Relaxed structures: Fe2Ir5Ni2

Films of Fe2Ir5Ni2 were cut with (001), (100) or (110) faces. Each has the bulk's composition, and bare surfaces. Indices refer to the conventional cell of the ordered crystal (C2/m). The in-plane lattice was held at the bulk's, and all atoms relaxed.

Fe2Ir5Ni2 (C2/m), spin-polarized, not the ground state, relaxed in PBEsol:
{"group": "C2/m", "cell": {"a": 11.037, "b": 3.752, "c": 5.855, "beta": 108.5}, "sites": [["Fe", "4i", 0.1102, 0, 0.6637], ["Ir", "2a", 0, 0, 0], ["Ir", "4i", 0.1649, 0.5, 0.9946], ["Ir", "4i", 0.226, 0, 0.3384], ["Ni", "4i", 0.0526, 0.5, 0.3332]]}

The (001) surface of Fe2Ir5Ni2 (C2/m), 11.1 Å film, spin-polarized, not the ground state, relaxed in r2SCAN:
18
Lattice="5.8723 0.0011 0 -1.2157 3.5766 0 0 0 22.3104" pbc="T T F"
Fe 0.036 0.012 6.467
Ir 1.134 2.38 6.504
Ni 3.431 1.166 6.613
Ir 1.719 0.584 8.339
Ir 5.222 1.775 8.294
Ir 2.895 2.979 8.33
Ni 3.455 1.174 10.229
Fe 1.134 2.38 10.228
Ir 4.646 3.574 10.246
Ni 1.756 0.597 12.081
Ir 5.221 1.775 12.065
Fe 2.861 2.967 12.083
Ir 3.492 1.187 13.971
Ir 1.1 2.369 13.98
Ir 4.645 3.574 14.016
Ni 1.78 0.605 15.697
Fe 5.175 1.759 15.844
Ir 2.862 2.968 15.806

The (001) surface of Fe2Ir5Ni2 (C2/m), 11.1 Å film, spin-polarized, not the ground state, relaxed in PBEsol:
18
Lattice="5.8287 -0.0003 0 -1.2075 3.5525 0 0 0 22.3104" pbc="T T F"
Ir 1.118 2.362 6.547
Fe 0.01 0.003 6.57
Ni 3.428 1.165 6.642
Ir 5.191 1.764 8.325
Ir 1.714 0.583 8.388
Ir 2.865 2.955 8.369
Ni 3.428 1.165 10.24
Fe 1.118 2.361 10.249
Ir 0 0 10.268
Ir 5.172 1.758 12.043
Ni 1.744 0.593 12.07
Fe 2.847 2.949 12.062
Ir 3.458 1.175 13.922
Ir 1.099 2.355 13.942
Ir 4.603 3.546 13.985
Ni 1.744 0.593 15.668
Fe 5.162 1.755 15.741
Ir 2.846 2.949 15.763

The (100) surface of Fe2Ir5Ni2 (C2/m), 10.5 Å film, spin-polarized, not the ground state, relaxed in r2SCAN:
18
Lattice="3.7776 0 0 0 5.9373 0 0 0 22.9635" pbc="T T F"
Ir 1.889 2.897 6.637
Ir 0 4.625 7.13
Fe 1.889 0.555 7.576
Ni 0 2.313 8.313
Ir 1.889 4.14 8.839
Ni 0 0.009 9.36
Fe 1.889 1.75 9.998
Ir 0 3.573 10.607
Ir 1.889 5.354 11.242
Ir 0 1.193 11.721
Ir 1.889 2.974 12.357
Fe 0 4.797 12.965
Ni 1.889 0.601 13.604
Ir 0 2.407 14.125
Ni 1.889 4.234 14.65
Fe 0 0.055 15.387
Ir 1.889 1.922 15.834
Ir 0 3.65 16.327

The (100) surface of Fe2Ir5Ni2 (C2/m), 10.5 Å film, spin-polarized, not the ground state, relaxed in PBEsol:
18
Lattice="3.7521 0 0 0 5.8554 0 0 0 22.9635" pbc="T T F"
Ir 1.876 2.844 6.691
Ir 0 4.604 7.165
Fe 1.876 0.575 7.659
Ni 0 2.276 8.326
Ir 1.876 4.117 8.867
Ni 0 0.027 9.39
Fe 1.876 1.737 10.03
Ir 0 3.512 10.59
Ir 1.876 5.286 11.252
Ir 0 1.171 11.712
Ir 1.876 2.945 12.374
Fe 0 4.72 12.934
Ni 1.876 0.574 13.573
Ir 0 2.339 14.097
Ni 1.876 4.181 14.637
Fe 0 0.027 15.305
Ir 1.876 1.853 15.798
Ir 0 3.613 16.273

The (110) surface of Fe2Ir5Ni2 (C2/m), 10.6 Å film, spin-polarized, not the ground state, relaxed in r2SCAN:
27
Lattice="5.9373 0.0173 0 -1.7595 5.6025 0 0 0 23.2237" pbc="T T F"
Ni 4.128 0.122 6.752
Ir -1.072 4.64 6.93
Ir 1.197 3.492 7.383
Fe 3.606 2.448 7.618
Ir 0.031 1.276 7.996
Fe 2.404 0.238 8.455
Ir 2.991 4.604 8.866
Ir -0.587 3.542 9.228
Ni 1.831 2.42 9.674
Ni 4.158 1.4 10.029
Ir 0.605 0.272 10.422
Ir 1.222 4.791 10.835
Fe 3.566 3.641 11.243
Ir 0.007 2.554 11.612
Fe 2.386 1.484 11.981
Ir 4.73 0.334 12.389
Ir -0.59 4.835 12.801
Ni 1.795 3.724 13.195
Ni 4.121 2.705 13.55
Ir 0.602 1.566 13.996
Ir 2.961 0.52 14.358
Fe 3.548 4.886 14.769
Ir -0.016 3.831 15.227
Fe 2.346 2.677 15.606
Ir 4.755 1.632 15.841
Ir 1.087 0.467 16.294
Ni 1.824 5.003 16.472

The (110) surface of Fe2Ir5Ni2 (C2/m), 10.6 Å film, spin-polarized, not the ground state, relaxed in PBEsol:
27
Lattice="5.8554 0.0001 0 -1.7513 5.5594 0 0 0 23.2237" pbc="T T F"
Ni 4.082 0.104 6.787
Ir -1.115 4.596 6.988
Ir 1.181 3.477 7.392
Fe 3.521 2.357 7.723
Ir 0.024 1.281 7.993
Fe 2.344 0.181 8.48
Ir 2.917 4.549 8.918
Ir -0.608 3.494 9.266
Ni 1.786 2.386 9.683
Ni 4.083 1.382 10.049
Ir 0.602 0.277 10.422
Ir 1.194 4.764 10.827
Fe 3.514 3.615 11.224
Ir 0 2.532 11.612
Fe 2.342 1.448 12
Ir 4.662 0.299 12.396
Ir -0.602 4.786 12.802
Ni 1.773 3.682 13.175
Ni 4.07 2.677 13.541
Ir 0.608 1.57 13.958
Ir 2.938 0.514 14.306
Fe 3.512 4.882 14.744
Ir -0.024 3.782 15.231
Fe 2.335 2.706 15.5
Ir 4.674 1.586 15.832
Ir 1.116 0.467 16.235
Ni 1.773 4.959 16.437
